Relaxed structures: Zr2N

Films of Zr2N were cut with (001), (110) or (101) faces. Each has the bulk's composition, and bare surfaces. The in-plane lattice was held at the bulk's, and all atoms relaxed.

Zr2N (I41/amd), relaxed in r2SCAN+rVV10:
{"group": "I4_1/amd", "origin": 2, "cell": {"a": 4.514, "c": 9.602}, "sites": [["N", "4b", 0, 0.25, 0.375], ["Zr", "8e", 0, 0.25, 0.142]]}

The (001) surface of Zr2N (I41/amd), 11.9 Å film, relaxed in r2SCAN+rVV10:
15
Lattice="4.5138 0 0 0 4.5138 0 0 0 22.8473" pbc="T T F"
N 2.257 0 6.529
Zr 2.257 2.257 6.682
Zr 0 0 6.857
Zr 2.257 0 8.92
N 0 0 9.056
Zr 0 2.257 9.132
Zr 0 0 11.264
N 0 2.257 11.424
Zr 2.257 2.257 11.584
Zr 0 2.257 13.716
N 2.257 2.257 13.791
Zr 2.257 0 13.927
Zr 2.257 2.257 15.99
Zr 0 0 16.165
N 2.257 0 16.319

The (110) surface of Zr2N (I41/amd), 7.9 Å film, relaxed in r2SCAN:
15
Lattice="5.7809 -0.013 0 -2.231 5.3331 0 0 0 19.3522" pbc="T T F"
Zr 4.073 1.171 6.48
Zr -0.523 4.149 6.48
N 0 0 6.601
N -1.115 2.667 8.041
Zr 0.799 1.445 8.057
Zr 2.75 3.875 8.057
Zr 3.656 1.405 9.676
N 1.775 2.66 9.676
Zr -0.106 3.915 9.676
N 2.89 -0.007 11.311
Zr 1.028 1.293 11.295
Zr 2.522 4.027 11.295
N 0 0 12.751
Zr 4.032 1.109 12.872
Zr -0.482 4.211 12.872

The (110) surface of Zr2N (I41/amd), 7.9 Å film, relaxed in PBEsol:
15
Lattice="5.722 0.0001 0 -2.1963 5.2837 0 0 0 19.3522" pbc="T T F"
Zr 4.023 1.184 6.518
Zr -0.497 4.1 6.518
N 0 0 6.614
Zr 0.796 1.433 8.069
N -1.098 2.642 8.057
Zr 2.73 3.851 8.069
Zr 3.625 1.399 9.676
N 1.763 2.642 9.676
Zr -0.099 3.885 9.676
N 2.861 0 11.295
Zr 1.017 1.285 11.283
Zr 2.508 3.999 11.283
N 0 0 12.738
Zr 3.977 1.115 12.834
Zr -0.451 4.169 12.834

The (110) surface of Zr2N (I41/amd), 7.9 Å film, relaxed in r2SCAN+rVV10:
15
Lattice="5.7651 -0.0098 0 -2.2219 5.3197 0 0 0 19.3522" pbc="T T F"
Zr 4.058 1.174 6.481
Zr -0.515 4.136 6.481
N 0 0 6.603
N -1.111 2.66 8.041
Zr 0.801 1.441 8.059
Zr 2.742 3.869 8.059
Zr 3.65 1.402 9.676
N 1.772 2.655 9.676
Zr -0.107 3.908 9.676
N 2.883 -0.005 11.311
Zr 1.023 1.292 11.293
Zr 2.52 4.018 11.293
N 0 0 12.749
Zr 4.016 1.112 12.871
Zr -0.473 4.198 12.871

The (101) surface of Zr2N (I41/amd), 8.1 Å film, relaxed in r2SCAN:
12
Lattice="5.7809 0.0083 0 -1.775 4.1596 0 0 0 19.969" pbc="T T F"
Zr 1.734 3.198 6.592
N -0.017 2.451 7.441
Zr 0.774 0.33 7.527
Zr 3.905 1.666 8.308
N 2.849 3.674 8.377
Zr 1.029 2.898 9.501
Zr 3.652 4.017 10.468
N 1.832 3.24 11.592
Zr 2.551 1.089 11.661
Zr -0.099 2.416 12.442
N 0.693 0.296 12.528
Zr 2.948 3.716 13.377

The (101) surface of Zr2N (I41/amd), 8.1 Å film, relaxed in PBEsol:
12
Lattice="5.722 0 0 -1.7629 4.1312 0 0 0 19.969" pbc="T T F"
Zr 1.738 3.183 6.625
Zr 0.753 0.321 7.524
N -0.021 2.433 7.451
Zr 3.858 1.646 8.315
N 2.815 3.643 8.413
Zr 1.009 2.872 9.498
Zr 3.615 3.984 10.471
N 1.809 3.213 11.556
Zr 2.529 1.079 11.654
Zr -0.088 2.404 12.445
N 0.686 0.293 12.518
Zr 2.886 3.673 13.344

The (101) surface of Zr2N (I41/amd), 8.1 Å film, relaxed in r2SCAN+rVV10:
12
Lattice="5.7651 0.0063 0 -1.7716 4.1516 0 0 0 19.969" pbc="T T F"
Zr 1.729 3.192 6.591
N -0.019 2.446 7.445
Zr 0.769 0.328 7.526
Zr 3.889 1.659 8.314
N 2.838 3.665 8.379
Zr 1.022 2.89 9.501
Zr 3.644 4.009 10.468
N 1.828 3.234 11.59
Zr 2.549 1.088 11.655
Zr -0.097 2.413 12.443
N 0.691 0.295 12.524
Zr 2.937 3.707 13.378
